YNbSi4 (I4/mmm)

This crystal was modelled from ScNbGe4 (I422; itself made from TiSb2 by substitution) by replacing Ge by Si, then replacing Sc by Y.

We optimised the atoms and lattice with plane-wave PBEsol in ABINIT, keeping the symmetry. For comparison we relaxed it with the machine-learned potential MACE-MPA-0.

Computing times, on virtual CPUs of a shared server
Method | k-points | One run
PBEsol (ABINIT) | 10×10×10 | 2.2 min on 6 CPUs
revTPSS (VASP) | 10×10×10 | not given
MACE-MPA-0 | n/a | under 1 s on 1 CPU
One run is the wall time to compute the 6-atom cell from scratch, at fixed geometry with those k-points, plus any analysis of its bands, orbitals and charges, which differs between methods.

The density of states is a broadened average over interpolated bands, and can be 20% or more from the value at the Fermi level itself.

The crystal is tetragonal (I4/mmm). Its primitive cell in extended XYZ format, in Å:
6
Lattice="-2.5654 2.5654 4.1711 2.5654 -2.5654 4.1711 2.5654 2.5654 -4.1711" pbc="T T T"
Y 0 0 0
Si 1.283 1.283 2.086
Si -1.283 1.283 2.086
Si 1.283 1.283 -2.086
Si 1.283 -1.283 2.086
Nb 0 0 4.171

At 0 K, MACE-MPA-0 finds it unstable, with imaginary vibration at the zone centre (down to 77i cm⁻¹).

Formation energy (eV/atom): PBEsol gives −0.165, MACE-MPA-0 gives −0.104
Volume per atom (Å³): PBEsol gives 18.30, MACE-MPA-0 gives 18.83
Bulk modulus (GPa): MACE-MPA-0 gives 90
Density of states at E_F (states/eV per atom): PBEsol gives 0.57

It has no band gap in PBEsol, and the states at the Fermi level are mainly Nb d and Si p.